Crystal record: HfTi2Zn2Al2 (Cm)

This crystal was modelled from Ti3Zn2Al2 (Cmmm) by replacing 33.3% of the Ti by Hf in an ordered pattern, then rearranging the Hf and Ti atoms into a pattern of space group Cm.

How was it computed?
Our DFT code relaxed the cell in r2SCAN, with our DFT code's soft PAW datasets, plane waves to 500 eV, Gaussian smearing of 0.1 eV. That geometry also served for the hybrid HSE06 (our DFT code). A copy was also relaxed with PBEsol (our DFT code).

Computing times, on virtual CPUs of a shared AMD EPYC server
Method | k-points | One run
r2SCAN (our DFT code) | 7×7×4 | 2.9 min on 1 CPU
r2SCAN (GPAW) | 7×7×4 | not given
PBEsol (our DFT code) | 7×7×4 | 96 s on 1 CPU
r2SCAN+SOC (our DFT code) | 7×7×4 | 2.5 min on 4 CPUs
HSE06 (our DFT code) | 7×7×4 | 2.4 min on 8 CPUs
HSE12s (our DFT code) | 7×7×4 | 2.6 min on 8 CPUs
One run is the wall time to compute the 14-atom cell from scratch, at fixed geometry with those k-points, plus any analysis of its bands, orbitals and charges, which differs between methods.

HSE06 tends to make a metal's bands too wide and its moments too large, so a GGA is often nearer to measurement. The density of states is a broadened average over interpolated bands, and can be 20% or more from the value at the Fermi level itself. The k-mesh alone can make changes of about 3% in the density of states, so its trend here is hardly resolved.

Where are the atoms?
{"space_group": "Cm (No. 8)", "abc_angstrom": [8.36, 5.81, 9.598], "angles": [90, 102.59, 90], "sites": [["Al", "4b", 0.211, 0.2496, 0.8441], ["Al", "4b", 0.288, 0.2499, 0.1518], ["Hf", "2a", 0.9998, 0, 0.9991], ["Ti", "2a", 0.4987, 0, 0.9951], ["Hf", "2a", 0.5768, 0, 0.3064], ["Ti", "2a", 0.0771, 0, 0.3088], ["Ti", "2a", 0.4246, 0, 0.695], ["Ti", "2a", 0.922, 0, 0.6919], ["Zn", "4b", 0.143, 0.246, 0.572], ["Zn", "4b", 0.3585, 0.2492, 0.434]]}

What does the calculation predict?
Formation energy (eV/atom): r2SCAN gives −0.351, PBEsol gives −0.326
Volume per atom (Å³): r2SCAN gives 16.25, PBEsol gives 15.96
Density of states within 0.4 eV of E_F (states/eV per atom): r2SCAN gives 0.68, HSE06 gives 0.54, PBEsol gives 0.74

It has no band gap in r2SCAN, and the states at the Fermi level are mainly Ti d. It has none in HSE06 or HSE12s either.

What is known of its stability?
At 0 K, PBEsol finds no imaginary vibration at the zone centre.